Magnetic moments of Nd2Cr17C3 (R-3m)

The starting structure is that of Ho2Fe17C3 (R-3m), with Ho replaced by Nd, and Fe replaced by Cr.

Method
VASP relaxed the atoms and the lattice in PBE, with PBE PAW potentials (C, Cr_pv, Nd_3), a 520 eV cutoff, Gaussian smearing of 0.1 eV and 4×4×4 k-points along the computed cell's own vectors. The spins are collinear and spin–orbit coupling is left out, so no moment has an orbital part. An atom's moment is the part within a sphere round it, so the atoms' moments needn't add up to the cell's.

Computing times, on virtual CPUs of a shared Intel Xeon server
Method | k-points | Work | Runs | Total CPU time
PBE (VASP) | 4×4×4 | 1 cell of 22 atoms, relaxed | 3 | 2.2 h
A total includes any relaxation, mostly from another method's geometry, and further runs for band edges, spin states, other properties or references, whose cells and meshes can differ.

The 4f electrons of Nd are frozen in the core, as in Nd³⁺, so no computed moment includes theirs. By Hund's rules the free ion has 3.27 μB, from spin and orbit together, and a crystal's field can lower that. The PBE formation energy is against the pure elements, each relaxed by the same method, and has no fitted corrections. In a test on known compounds, such values lay typically 0.05 eV per atom from measured enthalpies, and over 0.18 in one case of ten.

Structure
The crystal is trigonal, R-3m (No. 166, hexagonal axes), with a = 8.813 Å, c = 12.596 Å. These and the sites are of the conventional cell, and the computed one has 22 atoms.

Element | Site | Position | Spin moment in PBE, without the 4f electrons of Nd (μB)
C | 9e | 0, 1/2, 0 | 0.00
Cr | 9d | 0, 1/2, 1/2 | 0.00
Cr | 18f | 0, 0.2814, 0 | 0.00
Cr | 18h | 0.1517, 0.3035, 0.1795 | 0.00
Cr | 6c | 0, 0, 0.0951 | 0.00
Nd | 6c | 0, 0, 0.3565 | 0.00

Results
Property | Method and value
Net spin moment of the 22-atom cell, without the 4f electrons of Nd | PBE gives 0.00 μB
Formation energy | PBE gives 0.066 eV/atom
Volume | PBE gives 12.84 Å³ per atom

In PBE the state given has no atom with a moment of 0.1 μB or more, and no gap or one of under 0.1 eV. Its spins started with sizes of 3 μB on Cr. The crystal was relaxed from a start with parallel spins. No antiparallel start was tried, and one might keep its moments. The relaxation kept the symmetry of the atoms and their starting spins. Any distortions of under 0.02 Å were then averaged out.

As the formation energy is positive, the crystal is unstable against its elements in this method.